Crystal record: La3FeIn (Pm-3m)

The starting structure is a calculated one from the Alexandria database (agm002477272).

Method
VASP relaxed the cell in PBEsol, with PBE PAW potentials (Fe, In_d, La), a 500 eV cutoff, Gaussian smearing of 0.1 eV. That geometry also served for the hybrid HSE06 (our DFT code). A copy was also relaxed with the machine-learned potential PET-OMat-S and r2SCAN (our DFT code).

Computing times, on virtual CPUs of a shared Intel Xeon server
Method | k-points | One run
PBEsol (VASP) | 7×7×7 | not given
r2SCAN-L (VASP) | 7×7×7 | not given
r2SCAN (our DFT code) | 7×7×7 | 26 s on 1 CPU
HSE06 (our DFT code) | 6×6×6 | 3.2 min on 4 CPUs
PET-OMat-S | n/a | under 1 s on 1 CPU
PBEsol+DMFT (w2dynamics) | 10×10×10 | not given
One run is the wall time to compute the 5-atom cell from scratch, at fixed geometry with those k-points, plus any analysis of its bands, orbitals and charges, which differs between methods. DMFT's k-points and times are for primitive cells, which can have fewer atoms, and one run covers its bands and all the iterations of its loop.

A machine-learned potential finds that this structure, once disturbed, distorts and gains at least 14 meV per atom. The properties listed below are for a state with no moment on Fe. HSE06 tends to make a metal's bands too wide and its moments too large, so a GGA is often nearer to measurement. The density of states is a broadened average over interpolated bands, and can be 20% or more from the value at the Fermi level itself.

Structure
data_La3FeIn
_symmetry_space_group_name_H-M 'Pm-3m'
_symmetry_Int_Tables_number 221
_cell_length_a 5.181
_cell_length_b 5.181
_cell_length_c 5.181
_cell_angle_alpha 90
_cell_angle_beta 90
_cell_angle_gamma 90
loop_
_atom_site_label
_atom_site_fract_x
_atom_site_fract_y
_atom_site_fract_z
Fe1 0.5 0.5 0.5
In1 0 0 0
La1 0 0.5 0.5

Stability
At 0 K, r2SCAN finds it unstable, with imaginary vibration at the zone centre (down to 86i cm⁻¹).

Properties
Property | Method and value
Formation energy (eV/atom) | PBEsol gives −0.233, PET-OMat-S gives −0.191, r2SCAN gives −0.169
Volume per atom (Å³) | PBEsol gives 27.81, PET-OMat-S gives 29.75, r2SCAN gives 28.96
Bulk modulus (GPa) | PET-OMat-S gives 37, r2SCAN gives 50
Density of states at E_F (states/eV per atom) | PBEsol gives 0.82, HSE06 gives 0.73, r2SCAN gives 0.86
Shear modulus (GPa) | PET-OMat-S gives 10, r2SCAN gives 24
Debye temperature from elasticity (K) | PET-OMat-S gives 134, r2SCAN gives 204
Highest phonon at Γ (cm⁻¹) | PET-OMat-S gives 100, r2SCAN gives 128

It has no band gap in PBEsol. It has none in HSE06 either. Dynamical mean-field theory (PBEsol+DMFT in w2dynamics; U = 6.6 eV and J = 0.82 eV on Fe d; no 4f states) describes the paramagnet at 600 K. Such results depend on U and J. The paramagnet is a Fermi liquid. It has a mass enhancement of 1.1 and no large unscreened d moment.